Computed properties of Zr2Nb4C3 (P-3m1)

This crystal was modelled from Ta2Nb4C3 (P-3m1; itself made from Nb2C by substitution) by replacing Ta by Zr.

VASP relaxed the cell in PBE, with PBE PAW potentials (C, Zr_sv, Nb_sv), a 520 eV cutoff, Gaussian smearing of 0.1 eV. A copy was also relaxed with the machine-learned potential PET-OMat-S and r2SCAN (VASP).

Computing times, on virtual CPUs of a shared server
Method | k-points | One run
PBE (VASP) | 12×12×2 | 3.1 min on 1 CPU
r2SCAN (VASP) | 12×12×2 | 2.7 min on 6 CPUs
PET-OMat-S | n/a | under 1 s on 1 CPU
One run is the wall time to compute the 9-atom cell from scratch, at fixed geometry with those k-points, plus any analysis of its bands, orbitals and charges, which differs between methods.

The density of states is a broadened average over interpolated bands, and can be 20% or more from the value at the Fermi level itself. The formation energy's elemental references include diamond-cubic C.

Formation energy (eV/atom): PBE gives −0.565, PET-OMat-S gives −0.533
Volume per atom (Å³): PBE gives 15.08, PET-OMat-S gives 15.18, r2SCAN gives 15.19
Bulk modulus (GPa): PET-OMat-S gives 179
Density of states at E_F (states/eV per atom): PBE gives 0.62, r2SCAN gives 0.49

It has no band gap in PBE, and the states at the Fermi level are mainly Nb d and Zr d.

At 0 K, PET-OMat-S finds no imaginary vibration in a supercell of 36 atoms.

The crystal is trigonal (P-3m1). Its primitive cell in POSCAR format:
Zr2Nb4C3
1.0
2.7583 0 -1.5925
-2.7583 0 -1.5925
0 15.453 0
C Nb Zr
3 4 2
Direct
0 0 0.8186
0 0 0.1814
0 0 0.5
0.6667 0.3333 0.4209
0.3333 0.6667 0.2586
0.6667 0.3333 0.7414
0.3333 0.6667 0.5791
0.6667 0.3333 0.0925
0.3333 0.6667 0.9075